Relaxed structures: AuInSn

In AuInSn, one Sn atom in 8 was replaced by Mg or Al. All runs used one cell of 24 atoms, in which the atoms and the lattice relaxed.

AuInSn (P42/mmc), relaxed in r2SCAN:
{"group": "P4_2/mmc", "cell": {"a": 4.683, "c": 6.683}, "sites": [["Au", "2c", 0, 0.5, 0], ["In", "2e", 0, 0, 0.25], ["Sn", "2f", 0.5, 0.5, 0.25]]}

AuInSn (P42/mmc), relaxed in PBEsol:
{"group": "P4_2/mmc", "cell": {"a": 4.657, "c": 6.641}, "sites": [["Au", "2c", 0, 0.5, 0], ["In", "2e", 0, 0, 0.25], ["Sn", "2f", 0.5, 0.5, 0.25]]}

AuInSn (P42/mmc), relaxed in r2SCAN+SOC:
{"group": "P4_2/mmc", "cell": {"a": 4.672, "c": 6.662}, "sites": [["Au", "2c", 0, 0.5, 0], ["In", "2e", 0, 0, 0.25], ["Sn", "2f", 0.5, 0.5, 0.25]]}

AuInSn (P42/mmc), relaxed in HSE12s:
{"group": "P4_2/mmc", "cell": {"a": 4.686, "c": 6.689}, "sites": [["Au", "2c", 0, 0.5, 0], ["In", "2e", 0, 0, 0.25], ["Sn", "2f", 0.5, 0.5, 0.25]]}

AuInSn (P42/mmc), relaxed in HSE06:
{"group": "P4_2/mmc", "cell": {"a": 4.688, "c": 6.69}, "sites": [["Au", "2c", 0, 0.5, 0], ["In", "2e", 0, 0, 0.25], ["Sn", "2f", 0.5, 0.5, 0.25]]}

Mg substituting for Sn in AuInSn (P42/mmc), 1 in 8, relaxed in r2SCAN:
{"group": "I-4m2", "cell": {"a": 9.344, "c": 13.232}, "sites": [["Au", "8i", 0, 0.2457, 0.6256], ["Au", "8i", 0, 0.2474, 0.1221], ["In", "8g", 0.246, 0.246, 0], ["In", "8h", 0.2486, 0.2514, 0.25], ["Mg", "2a", 0, 0, 0], ["Sn", "2b", 0, 0, 0.5], ["Sn", "2c", 0, 0.5, 0.25], ["Sn", "2d", 0, 0.5, 0.75], ["Sn", "4e", 0, 0, 0.2431], ["Sn", "4f", 0, 0.5, 0.5007]]}

Mg substituting for Sn in AuInSn (P42/mmc), 1 in 8, relaxed in PBEsol:
{"group": "I-4m2", "cell": {"a": 9.3, "c": 13.152}, "sites": [["Au", "8i", 0, 0.2467, 0.375], ["Au", "8i", 0, 0.2477, 0.877], ["In", "8g", 0.2458, 0.2458, 0], ["In", "8h", 0.2491, 0.2509, 0.75], ["Mg", "2a", 0, 0, 0], ["Sn", "2b", 0, 0, 0.5], ["Sn", "2c", 0, 0.5, 0.25], ["Sn", "2d", 0, 0.5, 0.75], ["Sn", "4e", 0, 0, 0.2443], ["Sn", "4f", 0, 0.5, 0.0003]]}

Mg substituting for Sn in AuInSn (P42/mmc), 1 in 8, relaxed in r2SCAN+SOC:
{"group": "I-4m2", "cell": {"a": 9.318, "c": 13.187}, "sites": [["Au", "8i", 0, 0.2458, 0.6254], ["Au", "8i", 0, 0.2478, 0.1225], ["In", "8g", 0.2458, 0.2458, 0], ["In", "8h", 0.2488, 0.2512, 0.25], ["Mg", "2a", 0, 0, 0], ["Sn", "2b", 0, 0, 0.5], ["Sn", "2c", 0, 0.5, 0.25], ["Sn", "2d", 0, 0.5, 0.75], ["Sn", "4e", 0, 0, 0.2432], ["Sn", "4f", 0, 0.5, 0.5005]]}

Mg substituting for Sn in AuInSn (P42/mmc), 1 in 8, relaxed in HSE12s:
{"group": "I-4m2", "cell": {"a": 9.352, "c": 13.244}, "sites": [["Au", "8i", 0, 0.2457, 0.6258], ["Au", "8i", 0, 0.2484, 0.1223], ["In", "8g", 0.2462, 0.2462, 0], ["In", "8h", 0.2486, 0.2514, 0.25], ["Mg", "2a", 0, 0, 0], ["Sn", "2b", 0, 0, 0.5], ["Sn", "2c", 0, 0.5, 0.25], ["Sn", "2d", 0, 0.5, 0.75], ["Sn", "4e", 0, 0, 0.2431], ["Sn", "4f", 0, 0.5, 0.5012]]}

Mg substituting for Sn in AuInSn (P42/mmc), 1 in 8, relaxed in HSE06:
{"group": "I-4m2", "cell": {"a": 9.354, "c": 13.245}, "sites": [["Au", "8i", 0, 0.2457, 0.6257], ["Au", "8i", 0, 0.2484, 0.1224], ["In", "8g", 0.246, 0.246, 0], ["In", "8h", 0.2487, 0.2513, 0.25], ["Mg", "2a", 0, 0, 0], ["Sn", "2b", 0, 0, 0.5], ["Sn", "2c", 0, 0.5, 0.25], ["Sn", "2d", 0, 0.5, 0.75], ["Sn", "4e", 0, 0, 0.2432], ["Sn", "4f", 0, 0.5, 0.5011]]}

Al substituting for Sn in AuInSn (P42/mmc), 1 in 8, relaxed in r2SCAN:
{"group": "I-4m2", "cell": {"a": 9.336, "c": 13.205}, "sites": [["Al", "2a", 0, 0, 0], ["Au", "8i", 0, 0.2356, 0.118], ["Au", "8i", 0, 0.2507, 0.6255], ["In", "8g", 0.2482, 0.2482, 0], ["In", "8h", 0.2472, 0.2528, 0.25], ["Sn", "2b", 0, 0, 0.5], ["Sn", "2c", 0, 0.5, 0.25], ["Sn", "2d", 0, 0.5, 0.75], ["Sn", "4e", 0, 0, 0.2478], ["Sn", "4f", 0, 0.5, 0.0024]]}

Al substituting for Sn in AuInSn (P42/mmc), 1 in 8, relaxed in PBEsol:
{"group": "I-4m2", "cell": {"a": 9.284, "c": 13.138}, "sites": [["Al", "2a", 0, 0, 0], ["Au", "8i", 0, 0.2367, 0.1187], ["Au", "8i", 0, 0.2508, 0.6254], ["In", "8g", 0.2483, 0.2483, 0], ["In", "8h", 0.2474, 0.2526, 0.25], ["Sn", "2b", 0, 0, 0.5], ["Sn", "2c", 0, 0.5, 0.25], ["Sn", "2d", 0, 0.5, 0.75], ["Sn", "4e", 0, 0, 0.2482], ["Sn", "4f", 0, 0.5, 0.0024]]}

Al substituting for Sn in AuInSn (P42/mmc), 1 in 8, relaxed in r2SCAN+SOC:
{"group": "I-4m2", "cell": {"a": 9.311, "c": 13.156}, "sites": [["Al", "2d", 0, 0.5, 0.75], ["Au", "8i", 0, 0.2498, 0.1245], ["Au", "8i", 0, 0.2634, 0.6316], ["In", "8g", 0.2475, 0.2475, 0.5], ["In", "8h", 0.248, 0.252, 0.75], ["Sn", "2a", 0, 0, 0], ["Sn", "2b", 0, 0, 0.5], ["Sn", "2c", 0, 0.5, 0.25], ["Sn", "4e", 0, 0, 0.252], ["Sn", "4f", 0, 0.5, 0.5026]]}

Al substituting for Sn in AuInSn (P42/mmc), 1 in 8, relaxed in HSE12s:
{"group": "I-4m2", "cell": {"a": 9.342, "c": 13.219}, "sites": [["Al", "2a", 0, 0, 0], ["Au", "8i", 0, 0.2375, 0.119], ["Au", "8i", 0, 0.2504, 0.6254], ["In", "8g", 0.2478, 0.2478, 0], ["In", "8h", 0.2478, 0.2522, 0.25], ["Sn", "2b", 0, 0, 0.5], ["Sn", "2c", 0, 0.5, 0.25], ["Sn", "2d", 0, 0.5, 0.75], ["Sn", "4e", 0, 0, 0.2475], ["Sn", "4f", 0, 0.5, 0.002]]}

Al substituting for Sn in AuInSn (P42/mmc), 1 in 8, relaxed in HSE06:
{"group": "I-4m2", "cell": {"a": 9.346, "c": 13.215}, "sites": [["Al", "2d", 0, 0.5, 0.75], ["Au", "8i", 0, 0.2495, 0.1246], ["Au", "8i", 0, 0.2627, 0.6311], ["In", "8g", 0.2477, 0.2477, 0.5], ["In", "8h", 0.2479, 0.2521, 0.75], ["Sn", "2a", 0, 0, 0], ["Sn", "2b", 0, 0, 0.5], ["Sn", "2c", 0, 0.5, 0.25], ["Sn", "4e", 0, 0, 0.252], ["Sn", "4f", 0, 0.5, 0.5024]]}
